Cubic PbCaFeTaO6 from first principles

This crystal was built from SrCaFeNbO6 (F-43m) by replacing Sr by Pb, then replacing Nb by Ta.

How was it computed?
Structure relaxed by PBE in the program GPAW. Also run on that structure: AM05+U (VASP; U = 4 eV on Fe d). Relaxed separately: the machine-learned potential MACE-MPA-0.

Computing times, on virtual CPUs of a shared server
Method | k-points | One run
PBE (GPAW) | 7×7×7 | 2.1 min on 8 CPUs
AM05+U (VASP) | 7×7×7 | not given
MACE-MPA-0 | n/a | under 1 s on 1 CPU
One run is the wall time to compute the 10-atom cell from scratch, at fixed geometry with those k-points, plus any analysis of its bands, orbitals and charges, which differs between methods.

A machine-learned potential finds that this structure, once disturbed, distorts and gains at least 35 meV per atom. Spin-orbit coupling is left out of the properties listed below, though the crystal holds Pb. The spins were started parallel, and another order may lie lower.

What does the calculation predict?
Property | PBE | AM05+U | MACE-MPA-0
Band gap (eV) | 0.19 | 1.69 | n/a
Formation energy (eV/atom) | −2.087 | n/a | n/a
Spin moment per atom (μB) | 0.50 | 0.50 | n/a
Volume per atom (Å³) | 12.88 | n/a | 12.89

The PBE gap is so narrow that the bands may be crossed or inverted.

What is known of its stability?
At 0 K, MACE-MPA-0 finds it unstable, with imaginary vibration at the zone centre (down to 185i cm⁻¹).

Where are the atoms?
The crystal is cubic, F-43m (No. 216), with a = 8.016 Å. Its sites are O 24f (0, 0, 0.252); Ca 4d (1/4, 1/4, 3/4); Fe 4a (0, 0, 0); Pb 4c (1/4, 1/4, 1/4); Ta 4b (0, 0, 1/2).